Relaxed structures: ZrCo2

In ZrCo2, one Zr atom in 8 was replaced by Y, La or Hf. All runs used one cell of 24 atoms, in which the atoms and the lattice relaxed.

Y substituting for Zr in ZrCo2 (Fd-3m), 1 in 8, relaxed in r2SCAN:
{"group": "P-43m", "cell": {"a": 6.866}, "sites": [["Co", "4e", 0.3752, 0.3752, 0.3752], ["Co", "12i", 0.1278, 0.1278, 0.3804], ["Y", "1a", 0, 0, 0], ["Zr", "3c", 0, 0.5, 0.5], ["Zr", "4e", 0.2515, 0.2515, 0.7485]]}

Y substituting for Zr in ZrCo2 (Fd-3m), 1 in 8, relaxed in PBEsol:
{"group": "P-43m", "cell": {"a": 6.826}, "sites": [["Co", "4e", 0.3753, 0.3753, 0.3753], ["Co", "12i", 0.1276, 0.1276, 0.38], ["Y", "1a", 0, 0, 0], ["Zr", "3c", 0, 0.5, 0.5], ["Zr", "4e", 0.2514, 0.2514, 0.7486]]}

Y substituting for Zr in ZrCo2 (Fd-3m), 1 in 8, relaxed in r2SCAN+rVV10:
{"group": "P-43m", "cell": {"a": 6.845}, "sites": [["Co", "4e", 0.3752, 0.3752, 0.3752], ["Co", "12i", 0.1277, 0.1277, 0.3802], ["Y", "1a", 0, 0, 0], ["Zr", "3c", 0, 0.5, 0.5], ["Zr", "4e", 0.2512, 0.2512, 0.7488]]}

La substituting for Zr in ZrCo2 (Fd-3m), 1 in 8, relaxed in r2SCAN:
{"group": "P-43m", "cell": {"a": 6.887}, "sites": [["Co", "4e", 0.3757, 0.3757, 0.3757], ["Co", "12i", 0.13, 0.13, 0.3846], ["La", "1a", 0, 0, 0], ["Zr", "3c", 0, 0.5, 0.5], ["Zr", "4e", 0.2527, 0.2527, 0.7473]]}

La substituting for Zr in ZrCo2 (Fd-3m), 1 in 8, relaxed in PBEsol:
{"group": "P-43m", "cell": {"a": 6.845}, "sites": [["Co", "4e", 0.3759, 0.3759, 0.3759], ["Co", "12i", 0.1298, 0.1298, 0.3838], ["La", "1a", 0, 0, 0], ["Zr", "3c", 0, 0.5, 0.5], ["Zr", "4e", 0.2521, 0.2521, 0.7479]]}

La substituting for Zr in ZrCo2 (Fd-3m), 1 in 8, relaxed in r2SCAN+rVV10:
{"group": "P-43m", "cell": {"a": 6.865}, "sites": [["Co", "4e", 0.3758, 0.3758, 0.3758], ["Co", "12i", 0.1298, 0.1298, 0.3843], ["La", "1a", 0, 0, 0], ["Zr", "3c", 0, 0.5, 0.5], ["Zr", "4e", 0.2522, 0.2522, 0.7478]]}

Hf substituting for Zr in ZrCo2 (Fd-3m), 1 in 8, relaxed in r2SCAN+rVV10:
{"group": "P-43m", "cell": {"a": 6.815}, "sites": [["Co", "4e", 0.375, 0.375, 0.375], ["Co", "12i", 0.1245, 0.1245, 0.3735], ["Hf", "1a", 0, 0, 0], ["Zr", "3c", 0, 0.5, 0.5], ["Zr", "4e", 0.2501, 0.2501, 0.7499]]}
